Relaxed structures: AgIn

In AgIn, every In atom was replaced by Al, Sn or Sb. Each began in the structure of AgIn, and the atoms and the lattice relaxed within its symmetry.

AgIn (I41/amd), relaxed in PBEsol (our DFT code):
{"group": "I4_1/amd", "origin": 2, "cell": {"a": 4.262, "c": 8.721}, "sites": [["Ag", "4a", 0, 0.25, 0.875], ["In", "4b", 0, 0.25, 0.375]]}

AgIn (I41/amd), relaxed in r2SCAN (our DFT code):
{"group": "I4_1/amd", "origin": 2, "cell": {"a": 4.316, "c": 8.797}, "sites": [["Ag", "4a", 0, 0.25, 0.875], ["In", "4b", 0, 0.25, 0.375]]}

AgIn (I41/amd), relaxed in r2SCAN-L (VASP):
{"group": "I4_1/amd", "origin": 2, "cell": {"a": 4.349, "c": 8.889}, "sites": [["Ag", "4a", 0, 0.25, 0.875], ["In", "4b", 0, 0.25, 0.375]]}

AgAl (I41/amd), relaxed in r2SCAN-L (VASP):
{"group": "I4_1/amd", "origin": 2, "cell": {"a": 4.037, "c": 8.192}, "sites": [["Ag", "4a", 0, 0.25, 0.875], ["Al", "4b", 0, 0.25, 0.375]]}

AgSn (I41/amd), unstable to distortion according to a learned potential, relaxed in r2SCAN (our DFT code):
{"group": "I4_1/amd", "origin": 2, "cell": {"a": 4.36, "c": 9.129}, "sites": [["Ag", "4a", 0, 0.25, 0.875], ["Sn", "4b", 0, 0.25, 0.375]]}

AgSn (I41/amd), unstable to distortion according to a learned potential, relaxed in r2SCAN-L (VASP):
{"group": "I4_1/amd", "origin": 2, "cell": {"a": 4.388, "c": 9.221}, "sites": [["Ag", "4a", 0, 0.25, 0.875], ["Sn", "4b", 0, 0.25, 0.375]]}

AgSb (I41/amd), unstable to distortion according to a learned potential, relaxed in PBEsol (our DFT code):
{"group": "I4_1/amd", "origin": 2, "cell": {"a": 4.243, "c": 9.604}, "sites": [["Ag", "4a", 0, 0.25, 0.875], ["Sb", "4b", 0, 0.25, 0.375]]}

AgSb (I41/amd), unstable to distortion according to a learned potential, relaxed in r2SCAN (our DFT code):
{"group": "I4_1/amd", "origin": 2, "cell": {"a": 4.316, "c": 9.703}, "sites": [["Ag", "4a", 0, 0.25, 0.875], ["Sb", "4b", 0, 0.25, 0.375]]}

AgSb (I41/amd), unstable to distortion according to a learned potential, relaxed in r2SCAN-L (VASP):
{"group": "I4_1/amd", "origin": 2, "cell": {"a": 4.337, "c": 9.772}, "sites": [["Ag", "4a", 0, 0.25, 0.875], ["Sb", "4b", 0, 0.25, 0.375]]}

AgAl (I41/amd), held on the lattice of AgIn, relaxed in PBEsol (our DFT code):
{"group": "I4_1/amd", "origin": 2, "cell": {"a": 4.261, "c": 8.727}, "sites": [["Ag", "4a", 0, 0.25, 0.875], ["Al", "4b", 0, 0.25, 0.375]]}

AgAl (I41/amd), held on the lattice of AgIn, relaxed in r2SCAN (our DFT code):
{"group": "I4_1/amd", "origin": 2, "cell": {"a": 4.316, "c": 8.797}, "sites": [["Ag", "4a", 0, 0.25, 0.875], ["Al", "4b", 0, 0.25, 0.375]]}

AgAl (I41/amd), held on the lattice of AgIn, relaxed in r2SCAN-L (VASP):
{"group": "I4_1/amd", "origin": 2, "cell": {"a": 4.349, "c": 8.889}, "sites": [["Ag", "4a", 0, 0.25, 0.875], ["Al", "4b", 0, 0.25, 0.375]]}
